Computed properties of VGa (Cmcm)

This crystal was modelled from VB (Cmcm) by replacing B by Ga.

We optimised the atoms and lattice with plane-wave PBEsol in our DFT code, keeping the symmetry. For comparison we relaxed it with the machine-learned potential PET-OMat-S, r2SCAN (VASP) and the hybrid HSE06 (our DFT code).

Computing times, on virtual CPUs of a shared AMD EPYC server
Method | k-points | One run
PBEsol (our DFT code) | 10×10×10 | 27 s on 1 CPU
r2SCAN (VASP) | 10×10×10 | not given
HSE06 (our DFT code) | 8×8×8 | 45 s on 2 CPUs
RPA@r2SCAN (VASP) | n/a | not given
PET-OMat-S | n/a | under 1 s on 1 CPU
One run is the wall time to compute the 4-atom cell from scratch, at fixed geometry with those k-points, plus any analysis of its bands, orbitals and charges, which differs between methods. The RPA's time for a cell covers about twenty starts of its program, on the primitive cell and several k-meshes, which count as one run.

The cell's proportions changed by 55% as it relaxed. The Fermi velocity is from interpolated bands, which at times puts it 10 to 20% too low. HSE06 tends to make a metal's bands too wide and its moments too large, so a GGA is often nearer to measurement. The density of states is a broadened average over interpolated bands, and can be 20% or more from the value at the Fermi level itself.

Property | PBEsol | PET-OMat-S | r2SCAN | HSE06
Formation energy (eV/atom) | −0.166 | −0.119 | −0.175 | −0.207
Volume per atom (Å³) | 13.72 | 14.27 | 13.94 | 13.88
Density of states at E_F (states/eV per atom) | 0.59 | n/a | 0.50 | n/a
Highest phonon at Γ (cm⁻¹) | 316 | 295 | 319 | 324
Mean Fermi velocity (10⁵ m/s) | 2.9 | n/a | 3.3 | n/a

It has no band gap in PBEsol, and the states at the Fermi level are mainly V d.

At 0 K, PBEsol finds it unstable against strain, though LDA in the program GPAW finds no imaginary vibration at the zone centre. The RPA's numerical error is about 5 meV per atom in a crystal with a clear gap and 15 in one without, or at times three times that, so it doesn't resolve smaller differences. In RPA@r2SCAN (VASP), at the PBEsol geometry and so with some strain energy, this crystal's formation energy from the elements is −0.197 eV/atom.

Orthorhombic, Cmcm (No. 63), with a = 2.696 Å, b = 9.939 Å, c = 4.095 Å
Ga 4c (0, 0.426, 1/4)
V 4c (0, 0.174, 1/4)